Relaxed structures: Na3SbSeS3

In Na3SbSeS3, one Sb atom in 4 was replaced by Ti, Mo or Sn. All runs used one cell of 32 atoms, in which the atoms and the lattice relaxed.

Na3SbSeS3 (R3m), relaxed in r2SCAN:
{"group": "R3m", "cell": {"a": 10.078, "c": 6.559}, "sites": [["Na", "9b", 0.0228, 0.5114, 0.0234], ["S", "9b", 0.2077, 0.4155, 0.779], ["Sb", "3a", 0, 0, 0.987], ["Se", "3a", 0, 0, 0.6058]]}

Ti substituting for Sb in Na3SbSeS3 (R3m), 1 in 4, relaxed in r2SCAN:
{"group": "R3m", "cell": {"a": 9.992, "c": 26.209}, "sites": [["Na", "9b", 0.1748, 0.3496, 0.0763], ["Na", "9b", 0.1766, 0.3533, 0.3274], ["Na", "9b", 0.1796, 0.3591, 0.5789], ["Na", "9b", 0.181, 0.3619, 0.8277], ["S", "9b", 0.0796, 0.5398, 0.3886], ["S", "9b", 0.08, 0.54, 0.8889], ["S", "9b", 0.0801, 0.5401, 0.1386], ["S", "9b", 0.0889, 0.5445, 0.6388], ["Sb", "3a", 0, 0, 0.2538], ["Sb", "3a", 0, 0, 0.5032], ["Sb", "3a", 0, 0, 0.7536], ["Se", "3a", 0, 0, 0.0947], ["Se", "3a", 0, 0, 0.3495], ["Se", "3a", 0, 0, 0.5988], ["Se", "3a", 0, 0, 0.8492], ["Ti", "3a", 0, 0, 0.0016]]}

Ti substituting for Sb in Na3SbSeS3 (R3m), 1 in 4, relaxed in PBE:
{"group": "R3m", "cell": {"a": 10.116, "c": 26.314}, "sites": [["Na", "9b", 0.1742, 0.3485, 0.0765], ["Na", "9b", 0.1761, 0.3523, 0.3276], ["Na", "9b", 0.1792, 0.3584, 0.5794], ["Na", "9b", 0.1805, 0.361, 0.8281], ["S", "9b", 0.0799, 0.54, 0.3884], ["S", "9b", 0.0804, 0.5402, 0.8886], ["S", "9b", 0.0806, 0.5403, 0.1383], ["S", "9b", 0.0904, 0.5452, 0.6386], ["Sb", "3a", 0, 0, 0.2535], ["Sb", "3a", 0, 0, 0.5029], ["Sb", "3a", 0, 0, 0.7534], ["Se", "3a", 0, 0, 0.0943], ["Se", "3a", 0, 0, 0.3497], ["Se", "3a", 0, 0, 0.5991], ["Se", "3a", 0, 0, 0.8496], ["Ti", "3a", 0, 0, 0.0011]]}

Mo substituting for Sb in Na3SbSeS3 (R3m), 1 in 4, spin-polarized, relaxed in r2SCAN:
{"group": "R3m", "cell": {"a": 10.018, "c": 26.26}, "sites": [["Mo", "3a", 0, 0, 0.0021], ["Na", "9b", 0.1761, 0.3522, 0.0774], ["Na", "9b", 0.1783, 0.3566, 0.5772], ["Na", "9b", 0.1785, 0.357, 0.3278], ["Na", "9b", 0.18, 0.36, 0.8272], ["S", "9b", 0.0805, 0.5403, 0.8893], ["S", "9b", 0.0805, 0.5403, 0.3888], ["S", "9b", 0.0808, 0.5404, 0.1384], ["S", "9b", 0.0918, 0.5459, 0.6394], ["Sb", "3a", 0, 0, 0.2539], ["Sb", "3a", 0, 0, 0.503], ["Sb", "3a", 0, 0, 0.7537], ["Se", "3a", 0, 0, 0.0939], ["Se", "3a", 0, 0, 0.3492], ["Se", "3a", 0, 0, 0.5985], ["Se", "3a", 0, 0, 0.8491]]}

Mo substituting for Sb in Na3SbSeS3 (R3m), 1 in 4, spin-polarized, relaxed in PBE:
{"group": "R3m", "cell": {"a": 10.138, "c": 26.414}, "sites": [["Mo", "3a", 0, 0, 0.0017], ["Na", "9b", 0.1758, 0.3517, 0.0776], ["Na", "9b", 0.178, 0.356, 0.5772], ["Na", "9b", 0.1783, 0.3567, 0.328], ["Na", "9b", 0.1798, 0.3596, 0.8275], ["S", "9b", 0.0809, 0.5405, 0.3886], ["S", "9b", 0.0809, 0.5405, 0.8892], ["S", "9b", 0.0811, 0.5406, 0.1382], ["S", "9b", 0.0935, 0.5468, 0.6394], ["Sb", "3a", 0, 0, 0.2537], ["Sb", "3a", 0, 0, 0.5028], ["Sb", "3a", 0, 0, 0.7536], ["Se", "3a", 0, 0, 0.0934], ["Se", "3a", 0, 0, 0.3494], ["Se", "3a", 0, 0, 0.5987], ["Se", "3a", 0, 0, 0.8494]]}

Sn substituting for Sb in Na3SbSeS3 (R3m), 1 in 4, relaxed in r2SCAN:
{"group": "R3m", "cell": {"a": 10.045, "c": 26.154}, "sites": [["Na", "9b", 0.1748, 0.3496, 0.0768], ["Na", "9b", 0.1759, 0.3518, 0.3272], ["Na", "9b", 0.1791, 0.3582, 0.5794], ["Na", "9b", 0.1792, 0.3584, 0.8282], ["S", "9b", 0.0757, 0.5378, 0.6374], ["S", "9b", 0.081, 0.5405, 0.3883], ["S", "9b", 0.0811, 0.5405, 0.8883], ["S", "9b", 0.0811, 0.5406, 0.1384], ["Sb", "3a", 0, 0, 0.2531], ["Sb", "3a", 0, 0, 0.503], ["Sb", "3a", 0, 0, 0.753], ["Se", "3a", 0, 0, 0.1], ["Se", "3a", 0, 0, 0.3491], ["Se", "3a", 0, 0, 0.5987], ["Se", "3a", 0, 0, 0.8488], ["Sn", "3a", 0, 0, 0.0029]]}

Sn substituting for Sb in Na3SbSeS3 (R3m), 1 in 4, relaxed in PBE:
{"group": "R3m", "cell": {"a": 10.176, "c": 26.266}, "sites": [["Na", "9b", 0.1742, 0.3483, 0.0769], ["Na", "9b", 0.1755, 0.351, 0.3276], ["Na", "9b", 0.1788, 0.3577, 0.5799], ["Na", "9b", 0.1789, 0.3578, 0.8286], ["S", "9b", 0.0763, 0.5382, 0.6369], ["S", "9b", 0.0814, 0.5407, 0.3884], ["S", "9b", 0.0818, 0.5409, 0.138], ["S", "9b", 0.0819, 0.5409, 0.8878], ["Sb", "3a", 0, 0, 0.2526], ["Sb", "3a", 0, 0, 0.5026], ["Sb", "3a", 0, 0, 0.753], ["Se", "3a", 0, 0, 0.1], ["Se", "3a", 0, 0, 0.3492], ["Se", "3a", 0, 0, 0.5989], ["Se", "3a", 0, 0, 0.8492], ["Sn", "3a", 0, 0, 0.0023]]}
